Tetragonal Pt12Al3Ga from first principles

Pt12Al3Ga was built from Pt3Al (I4/mcm) by replacing 25% of the Al by Ga in an ordered pattern.

How was it computed?
VASP relaxed the cell in r2SCAN, with PBE PAW potentials (Al, Ga_d, Pt), a 450 eV cutoff, Gaussian smearing of 0.1 eV. That geometry also served for BEEF-vdW (VASP). A copy was also relaxed with the machine-learned potential MACE-MPA-0.

Computing times, on virtual CPUs of a shared Intel Xeon server
Method | k-points | One run
r2SCAN (VASP) | 6×6×4 | 3.5 min on 6 CPUs
BEEF-vdW (VASP) | 6×6×4 | 6.9 min on 2 CPUs
MACE-MPA-0 | n/a | under 1 s on 1 CPU
One run is the wall time to compute the 16-atom cell from scratch, at fixed geometry with those k-points, plus any analysis of its bands, orbitals and charges, which differs between methods.

BEEF-vdW is a GGA with nonlocal correlation for dispersion forces, fitted with surface chemistry in mind. The density of states is a broadened average over interpolated bands, and can be 20% or more from the value at the Fermi level itself.

Where are the atoms?
Tetragonal, P-42m (No. 111), with a = 5.486 Å, c = 7.884 Å
Ga 1c (0, 0, 1/2)
Al 1d (1/2, 1/2, 0), 1b (1/2, 1/2, 1/2), 1a (0, 0, 0)
Pt 2f (0, 1/2, 1/2), 2e (0, 1/2, 0), 4n (0.210, 0.210, 0.751), 4n (0.291, 0.291, 0.249)

What is known of its stability?
At 0 K, MACE-MPA-0 finds a vibration that is very soft or unstable.

What does the calculation predict?
Method | Formation energy (eV/atom) | Volume per atom (Å³) | Density of states within 0.4 eV of E_F (states/eV per atom)
r2SCAN | −0.674 | 14.83 | 0.49
MACE-MPA-0 | −0.642 | 15.20 | n/a
BEEF-vdW | n/a | n/a | 0.53

It has no band gap in r2SCAN, and the states at the Fermi level are mainly Pt d.